Relaxed structures: In5GaSb6

In In5GaSb6, every Sb atom was replaced by N, P or As. Each began in the structure of In5GaSb6, and the atoms and the lattice relaxed within its symmetry.

In5GaN6 (P-4m2), relaxed in r2SCAN (VASP):
{"group": "P-4m2", "cell": {"a": 3.472, "c": 14.82}, "sites": [["Ga", "1c", 0.5, 0.5, 0.5], ["In", "1a", 0, 0, 0], ["In", "2e", 0, 0, 0.3458], ["In", "2f", 0.5, 0.5, 0.1729], ["N", "2g", 0, 0.5, 0.2594], ["N", "2g", 0, 0.5, 0.5675], ["N", "2g", 0, 0.5, 0.9135]]}

In5GaAs6 (P-4m2), held on the lattice of In5GaSb6, relaxed in r2SCAN (VASP):
{"group": "P-4m2", "cell": {"a": 4.597, "c": 19.431}, "sites": [["As", "2g", 0, 0.5, 0.2548], ["As", "2g", 0, 0.5, 0.5751], ["As", "2g", 0, 0.5, 0.915], ["Ga", "1c", 0.5, 0.5, 0.5], ["In", "1a", 0, 0, 0], ["In", "2e", 0, 0, 0.3397], ["In", "2f", 0.5, 0.5, 0.1699]]}

In5GaAs6 (P-4m2), held on the lattice of In5GaSb6, relaxed in PBEsol (VASP):
{"group": "P-4m2", "cell": {"a": 4.582, "c": 19.257}, "sites": [["As", "2g", 0, 0.5, 0.2549], ["As", "2g", 0, 0.5, 0.575], ["As", "2g", 0, 0.5, 0.915], ["Ga", "1c", 0.5, 0.5, 0.5], ["In", "1a", 0, 0, 0], ["In", "2e", 0, 0, 0.3397], ["In", "2f", 0.5, 0.5, 0.1699]]}
